Relaxed structures: Cs3As2Cl9

The amount of K in Cs3As2Cl9 was varied, by putting it in place of one Cs atom (site 2 of 2) in cells of 42 and 28 atoms. In each cell the atoms and the lattice relaxed.

Cs3As2Cl9 (P-3m1), relaxed in HSE06:
{"group": "P-3m1", "cell": {"a": 7.585, "c": 9.117}, "sites": [["As", "2d", "1/3", "2/3", 0.8171], ["Cl", "3e", 0, 0.5, 0], ["Cl", "6i", 0.1861, 0.3722, 0.6771], ["Cs", "1a", 0, 0, 0], ["Cs", "2d", "1/3", "2/3", 0.3153]]}

K substituting for Cs (site 2 of 2) in Cs3As2Cl9 (P-3m1), 11.1% K, relaxed in HSE06:
{"group": "R3", "cell": {"a": 13.098, "c": 27.303}, "sites": [["As", "3a", 0, 0, 0.0619], ["As", "3a", 0, 0, 0.3953], ["As", "3a", 0, 0, 0.7271], ["As", "9b", 0.004, 0.337, 0.9382], ["Cl", "9b", 0.0015, 0.8529, 0.7741], ["Cl", "9b", 0.0024, 0.1695, 0.9991], ["Cl", "9b", 0.0064, 0.4866, 0.8919], ["Cl", "9b", 0.1432, 0.3335, 0.5574], ["Cl", "9b", 0.1475, 0.1464, 0.1081], ["Cl", "9b", 0.1481, 0.148, 0.4416], ["Cl", "9b", 0.1531, 0.3392, 0.8923], ["Cl", "9b", 0.1635, 0, 0.3324], ["Cl", "9b", 0.1679, 0.4986, 0.3329], ["Cs", "3a", 0, 0, 0.5615], ["Cs", "3a", 0, 0, 0.8946], ["Cs", "9b", 0.001, 0.3342, 0.7717], ["Cs", "9b", 0.0033, 0.6699, 0.6662], ["K", "3a", 0, 0, 0.2421]]}

K substituting for Cs (site 2 of 2) in Cs3As2Cl9 (P-3m1), 11.1% K, relaxed in PBEsol:
{"group": "R3", "cell": {"a": 12.668, "c": 26.682}, "sites": [["As", "3a", 0, 0, 0.0612], ["As", "3a", 0, 0, 0.3937], ["As", "3a", 0, 0, 0.7285], ["As", "9b", 0.0031, 0.3361, 0.6054], ["Cl", "9b", 0.0001, 0.8452, 0.1091], ["Cl", "9b", 0.0009, 0.846, 0.442], ["Cl", "9b", 0.0018, 0.1684, 0.6664], ["Cl", "9b", 0.0057, 0.4923, 0.5576], ["Cl", "9b", 0.1513, 0.3336, 0.2234], ["Cl", "9b", 0.1539, 0.1531, 0.7766], ["Cl", "9b", 0.159, 0.3385, 0.5577], ["Cl", "9b", 0.1637, 0.0001, 0.9989], ["Cl", "9b", 0.1672, 0.4986, 0.9995], ["Cs", "3a", 0, 0, 0.2247], ["Cs", "3a", 0, 0, 0.558], ["Cs", "9b", 0.0002, 0.3324, 0.7751], ["Cs", "9b", 0.0021, 0.6684, 0.3331], ["K", "3a", 0, 0, 0.8997]]}

K substituting for Cs (site 2 of 2) in Cs3As2Cl9 (P-3m1), 11.1% K, relaxed in r2SCAN:
{"group": "R3", "cell": {"a": 12.865, "c": 26.992}, "sites": [["As", "3a", 0, 0, 0.0619], ["As", "3a", 0, 0, 0.3949], ["As", "3a", 0, 0, 0.7304], ["As", "9b", 0.0034, 0.3364, 0.6042], ["Cl", "9b", 0.0002, 0.1633, 0.9983], ["Cl", "9b", 0.0013, 0.8484, 0.4423], ["Cl", "9b", 0.0023, 0.1691, 0.6666], ["Cl", "9b", 0.0056, 0.49, 0.5571], ["Cl", "9b", 0.1491, 0.3337, 0.2232], ["Cl", "9b", 0.1515, 0.1505, 0.7774], ["Cl", "9b", 0.1527, 0.1525, 0.1089], ["Cl", "9b", 0.1566, 0.3384, 0.5574], ["Cl", "9b", 0.1677, 0.4985, 0.9997], ["Cs", "3a", 0, 0, 0.226], ["Cs", "3a", 0, 0, 0.5597], ["Cs", "9b", 0, 0.3336, 0.4402], ["Cs", "9b", 0.0027, 0.669, 0.333], ["K", "3a", 0, 0, 0.9018]]}

K substituting for Cs (site 2 of 2) in Cs3As2Cl9 (P-3m1), 16.7% K, relaxed in HSE06:
28
Lattice="7.5626 0 0 -3.7813 6.5494 0 0 0 18.1018" pbc="T T T"
Cs 0 0 0.046
Cl -1.86 3.292 0.083
Cl 1.86 3.292 0.083
Cl 0 6.514 0.083
As 3.781 2.183 1.734
K 0 4.366 2.572
Cl 2.106 1.216 2.988
Cl 5.457 1.216 2.988
Cl 3.781 4.118 2.988
Cl 0 2.442 6.053
Cl -1.666 5.328 6.053
Cl 1.666 5.328 6.053
Cs 3.781 2.183 6.198
As 0 4.366 7.318
Cs 0 0 9.043
Cl 3.781 0.009 9.033
Cl 1.898 3.27 9.033
Cl 5.664 3.27 9.033
As 3.781 2.183 10.689
Cs 0 4.366 11.881
Cl 2.103 1.214 11.977
Cl 5.459 1.214 11.977
Cl 3.781 4.121 11.977
Cs 3.781 2.183 15.249
Cl 0 2.428 15.206
Cl -1.679 5.336 15.206
Cl 1.679 5.336 15.206
As 0 4.366 16.473

K substituting for Cs (site 2 of 2) in Cs3As2Cl9 (P-3m1), 16.7% K, relaxed in PBEsol:
28
Lattice="7.3134 0 0 -3.6567 6.3336 0 0 0 17.7" pbc="T T T"
Cs 0 0 0.045
Cl -1.802 3.182 0.077
Cl 1.802 3.182 0.077
Cl 0 6.303 0.077
As 3.657 2.111 1.668
K 0 4.222 2.762
Cl 1.96 1.132 2.939
Cl 5.353 1.132 2.939
Cl 3.657 4.07 2.939
Cl 0 2.279 5.878
Cl -1.683 5.194 5.878
Cl 1.683 5.194 5.878
Cs 3.657 2.111 5.963
As 0 4.222 7.167
Cs 0 0 8.818
Cl 3.657 0 8.822
Cl -1.828 3.167 8.822
Cl 1.828 3.167 8.822
As 3.657 2.111 10.443
Cl 1.961 1.132 11.735
Cl 5.352 1.132 11.735
Cl 3.657 4.069 11.735
Cs 0 4.222 11.718
Cs 3.657 2.111 14.833
Cl 0 2.262 14.837
Cl -1.698 5.202 14.837
Cl 1.698 5.202 14.837
As 0 4.222 16.119

K substituting for Cs (site 2 of 2) in Cs3As2Cl9 (P-3m1), 16.7% K, relaxed in r2SCAN:
28
Lattice="7.4264 0 0 -3.7132 6.4314 0 0 0 17.9054" pbc="T T T"
Cs 0 0 0.048
Cl -1.826 3.233 0.085
Cl 1.826 3.233 0.085
Cl 0 6.396 0.085
As 3.713 2.144 1.725
K 0 4.288 2.709
Cl 2.016 1.164 2.982
Cl 5.41 1.164 2.982
Cl 3.713 4.104 2.982
Cl 0 2.344 5.934
Cl -1.683 5.259 5.934
Cl 1.683 5.259 5.934
Cs 3.713 2.144 6.075
As 0 4.288 7.21
Cs 0 0 8.925
Cl 3.713 0.002 8.926
Cl 1.858 3.215 8.926
Cl 5.568 3.215 8.926
As 3.713 2.144 10.594
Cs 0 4.288 11.816
Cl 2.016 1.164 11.879
Cl 5.41 1.164 11.879
Cl 3.713 4.103 11.879
Cl 0 2.326 15.006
Cl -1.699 5.268 15.006
Cl 1.699 5.268 15.006
Cs 3.713 2.144 15.05
As 0 4.288 16.277
